Crystal record: RuPtGaGe (F-43m)

This crystal was built from RuCoGaGe (F-43m) by replacing Co by Pt.

Structure relaxed by r2SCAN in our DFT code. Relaxed separately: PBEsol (our DFT code).

Computing times, on virtual CPUs of a shared AMD EPYC server
Method | k-points | One run
r2SCAN (our DFT code) | 11×11×11 | 28 s on 1 CPU
PBEsol (our DFT code) | 11×11×11 | 24 s on 1 CPU
OFR2 (VASP) | 11×11×11 | not given
MS2 (GPAW) | 11×11×11 | not given
HSE06 (our DFT code) | 9×9×9 | 36 s on 4 CPUs
HSE12s (our DFT code) | 9×9×9 | 37 s on 4 CPUs
One run is the wall time to compute the 4-atom cell from scratch, at fixed geometry with those k-points, plus any analysis of its bands, orbitals and charges, which differs between methods.

A machine-learned potential finds that this structure, once disturbed, distorts and gains at least 33 meV per atom. The plasma energy is the unscreened one, from the bands' slopes on the Fermi surface, which was sampled on a fine grid of its own, and not on the k-mesh. It is not the plasmon's energy, which is shifted by transitions between bands. Among metals that have been measured, Drude fits to optical data mostly come within 10% of such values for simple and noble metals. They are up to about 40% lower for transition metals and their compounds, and lower still for strongly correlated ones. Spin-orbit coupling can matter with Pt: in tests on metals with 5d elements, it lowered the plasma energy by 5% typically and 17% at most. The product ρλ of resistivity and mean free path follows from the Fermi surface alone, which was sampled on a fine grid of its own, and not on the k-mesh. It assumes one mean free path λ for all electrons, and gives neither ρ nor λ by itself. The smaller it is, the less resistivity a thin film's or wire's surfaces add. As a guide to real films it is rough: among metals that have been measured, fits to resistivity against thickness match it for some, and are larger for most, at times tenfold. Spin-orbit coupling can matter with Pt: in tests on W and Pt, it raised ρλ by 10 to 25%.

The crystal is cubic (F-43m). Its primitive cell in POSCAR format:
RuPtGaGe
1.0
0 3.0619 3.0619
3.0619 0 3.0619
3.0619 3.0619 0
Pt Ga Ge Ru
1 1 1 1
Direct
0 0 0
0.75 0.75 0.75
0.25 0.25 0.25
0.5 0.5 0.5

Formation energy (eV/atom): r2SCAN gives −0.182, PBEsol gives −0.245
Volume per atom (Å³): r2SCAN gives 14.35, PBEsol gives 14.21
Drude plasma energy (mean over directions), in eV: r2SCAN gives 5.69, PBEsol gives 5.69
Resistivity times mean free path, ρλ (mean over directions), in 10⁻¹⁶ Ω m²: r2SCAN gives 8.4, PBEsol gives 8.3

It has no band gap in r2SCAN. It has none in HSE06 or HSE12s either.

At 0 K, PBEsol finds it unstable against strain.